Computed properties of CaCoRuSiGe (P4mm)

CaCoRuSiGe was modelled from CaCo2SiGe (I4mm) by making a 1 + 1 superlattice of Co and Ru (001) planes.

How was it computed?
The geometry is from r2SCAN (VASP, 500 eV cutoff) under symmetry constraints. Single-point runs followed with the hybrid HSE06 (VASP). Values from PBEsol (VASP) and the machine-learned potential SevenNet-l3i5 follow a separate relaxation.

Computing times, on virtual CPUs of a shared AMD EPYC server
Method | k-points | One run
r2SCAN (VASP) | 8×8×3 | not given
r2SCAN (GPAW) | 8×8×3 | 3.9 min on 8 CPUs
PBEsol (VASP) | 8×8×3 | not given
SCAN (VASP) | 8×8×3 | not given
HSE06 (VASP) | 8×8×4 | not given
HSE12s (VASP) | 8×8×4 | not given
SevenNet-l3i5 | n/a | under 1 s on 1 CPU
One run is the wall time to compute the 10-atom cell from scratch, at fixed geometry with those k-points, plus any analysis of its bands, orbitals and charges, which differs between methods. HSE06 (VASP) takes its exact exchange from every second k-point along each axis.

The properties listed below are for a state with no moment on Co. HSE06 tends to make a metal's bands too wide and its moments too large, so a GGA is often nearer to measurement. The density of states is a broadened average over interpolated bands, and can be 20% or more from the value at the Fermi level itself.

Where are the atoms?
The crystal is tetragonal (P4mm). Its primitive cell in extended XYZ format, in Å:
10
Lattice="4.0358 0 0 0 4.0358 0 0 0 10.0987" pbc="T T T"
Si 0 0 3.764
Si 2.018 2.018 8.681
Ca 2.018 2.018 5.129
Ca 0 0 10.034
Ru 2.018 0 2.58
Ru 0 2.018 2.58
Co 0 2.018 7.623
Co 2.018 0 7.623
Ge 2.018 2.018 1.218
Ge 0 0 6.406

What is known of its stability?
At 0 K, SevenNet-l3i5 finds no imaginary vibration in a supercell of 40 atoms.

What does the calculation predict?
Property | r2SCAN | HSE06 | PBEsol | SevenNet-l3i5
Formation energy (eV/atom) | −0.549 | n/a | −0.580 | −0.576
Volume per atom (Å³) | 16.45 | n/a | 16.14 | 16.93
Bulk modulus (GPa) | n/a | n/a | n/a | 96
Density of states within 0.4 eV of E_F (states/eV per atom) | 0.62 | 0.36 | 0.68 | n/a

It has no band gap in r2SCAN, and the states at the Fermi level are mainly Ru d and Co d. It has none in HSE06 or HSE12s either.